Relaxed structures: CdSe

In CdSe, a fraction x of the Cd atoms was replaced by Zn. Every composition used one cell of 12 atoms with 6 of these sites, and the atoms and the lattice relaxed.

ZnCd5Se6 (P31m), relaxed in r2SCAN (our DFT code):
{"group": "P31m", "cell": {"a": 7.414, "c": 6.993}, "sites": [["Cd", "2b", "1/3", "2/3", 0.9994], ["Cd", "3c", 0, 0.3265, 0.5021], ["Se", "1a", 0, 0, 0.3513], ["Se", "2b", "1/3", "2/3", 0.3796], ["Se", "3c", 0, 0.3145, 0.8821], ["Zn", "1a", 0, 0, 0.9988]]}

ZnCd5Se6 (P31m), relaxed in PBEsol (our DFT code):
{"group": "P31m", "cell": {"a": 7.353, "c": 6.939}, "sites": [["Cd", "2b", "1/3", "2/3", 0.9994], ["Cd", "3c", 0, 0.3267, 0.5023], ["Se", "1a", 0, 0, 0.3519], ["Se", "2b", "1/3", "2/3", 0.3793], ["Se", "3c", 0, 0.3151, 0.8819], ["Zn", "1a", 0, 0, 0.9987]]}

ZnCd5Se6 (P31m), relaxed in WC (SIESTA):
{"group": "P31m", "cell": {"a": 7.387, "c": 6.963}, "sites": [["Cd", "2b", "1/3", "2/3", 0.0006], ["Cd", "3c", 0, 0.3272, 0.4979], ["Se", "1a", 0, 0, 0.6465], ["Se", "2b", "1/3", "2/3", 0.6208], ["Se", "3c", 0, 0.3166, 0.1183], ["Zn", "1a", 0, 0, 0.0015]]}

Zn2CdSe3 (Cmc21), relaxed in r2SCAN (our DFT code):
{"group": "Cmc2_1", "cell": {"a": 12.333, "b": 7.124, "c": 6.721}, "sites": [["Cd", "4a", 0, 0.3272, 0], ["Se", "4a", 0, 0.3135, 0.6052], ["Se", "8b", 0.177, 0.1568, 0.1331], ["Zn", "8b", 0.1696, 0.1635, 0.4991]]}

Zn2CdSe3 (Cmc21), relaxed in PBEsol (our DFT code):
{"group": "Cmc2_1", "cell": {"a": 12.247, "b": 7.075, "c": 6.679}, "sites": [["Cd", "4a", 0, 0.3275, 0.9997], ["Se", "4a", 0, 0.3142, 0.6058], ["Se", "8b", 0.1766, 0.1572, 0.1329], ["Zn", "8b", 0.1695, 0.1635, 0.4991]]}

Zn2CdSe3 (Cmc21), relaxed in r2SCAN+D4 (our DFT code):
{"group": "Cmc2_1", "cell": {"a": 12.284, "b": 7.096, "c": 6.696}, "sites": [["Cd", "4a", 0, 0.3272, 0.4999], ["Se", "4a", 0, 0.3135, 0.8948], ["Se", "8b", 0.177, 0.1568, 0.3669], ["Zn", "8b", 0.1696, 0.1635, 0.001]]}

Zn2CdSe3 (Cmc21), relaxed in WC (SIESTA):
{"group": "Cmc2_1", "cell": {"a": 12.342, "b": 7.129, "c": 6.719}, "sites": [["Cd", "4a", 0, 0.3268, 0.5016], ["Se", "4a", 0, 0.3166, 0.8941], ["Se", "8b", 0.1757, 0.1575, 0.3674], ["Zn", "8b", 0.1695, 0.1643, 0.9999]]}

Zn5CdSe6 (P31m), relaxed in r2SCAN (our DFT code):
{"group": "P31m", "cell": {"a": 7.023, "c": 6.652}, "sites": [["Cd", "1a", 0, 0, 0.998], ["Se", "1a", 0, 0, 0.6], ["Se", "2b", "1/3", "2/3", 0.628], ["Se", "3c", 0, 0.3535, 0.1302], ["Zn", "2b", "1/3", "2/3", 0.998], ["Zn", "3c", 0, 0.3392, 0.4995]]}

Zn5CdSe6 (P31m), relaxed in PBEsol (our DFT code):
{"group": "P31m", "cell": {"a": 6.978, "c": 6.611}, "sites": [["Cd", "1a", 0, 0, 0.9978], ["Se", "1a", 0, 0, 0.6006], ["Se", "2b", "1/3", "2/3", 0.6278], ["Se", "3c", 0, 0.6472, 0.1302], ["Zn", "2b", "1/3", "2/3", 0.9978], ["Zn", "3c", 0, 0.661, 0.4997]]}

Zn5CdSe6 (P31m), relaxed in WC (SIESTA):
{"group": "P31m", "cell": {"a": 7.044, "c": 6.652}, "sites": [["Cd", "1a", 0, 0, 0.9961], ["Se", "1a", 0, 0, 0.6002], ["Se", "2b", "1/3", "2/3", 0.6277], ["Se", "3c", 0, 0.3508, 0.1295], ["Zn", "2b", "1/3", "2/3", 0.9991], ["Zn", "3c", 0, 0.3392, 0.5002]]}

ZnSe (P63mc), relaxed in WC (SIESTA):
{"group": "P6_3mc", "cell": {"a": 4.017, "c": 6.575}, "sites": [["Se", "2b", "1/3", "2/3", 0.1241], ["Zn", "2b", "1/3", "2/3", 0.4991]]}
